Bi3Sb2Te5 (R-3m)

The starting structure is that of BiTe (Fm-3m), with 2/5 of the Bi replaced by Sb in one ordered arrangement.

Structure relaxed by PBEsol in the program VASP. Relaxed separately: the machine-learned potential PET-OMAD-S.

Computing times, on virtual CPUs of a shared server
Method | k-points | One run
PBEsol (VASP) | 7×7×7 | 2 min on 4 CPUs
r2SCAN (VASP) | 7×7×7 | 8.6 min on 2 CPUs
PET-OMAD-S | n/a | under 1 s on 1 CPU
One run is the wall time to compute the 10-atom cell from scratch, at fixed geometry with those k-points, plus any analysis of its bands, orbitals and charges, which differs between methods.

A machine-learned potential finds that this structure, once disturbed, distorts and gains at least 8 meV per atom. The density of states is a broadened average over interpolated bands, and can be 20% or more from the value at the Fermi level itself.

Formation energy (eV/atom): PBEsol gives −0.052, PET-OMAD-S gives −0.067
Volume per atom (Å³): PBEsol gives 31.06, PET-OMAD-S gives 31.07
Bulk modulus (GPa): PET-OMAD-S gives 47
Density of states at E_F (states/eV per atom): PBEsol gives 0.56

It has no band gap in PBEsol, and the states at the Fermi level are mainly Bi p, Sb p and Te p. Local-orbital RPBE in the program SIESTA has no result, as it relaxes the parent to another structure. Local-orbital PBE in the program CP2K has no result, as it relaxes the parent to another structure.

At 0 K, PET-OMAD-S finds it unstable, with imaginary vibration in a supercell of 40 atoms (down to 33i cm⁻¹).

Trigonal, R-3m (No. 166, hexagonal axes), with a = 4.735 Å, c = 47.994 Å
Sb 6c (0, 0, 0.1981)
Te 6c (0, 0, 0.2992), 6c (0, 0, 0.1025), 3b (0, 0, 1/2)
Bi 6c (0, 0, 0.4025), 3a (0, 0, 0)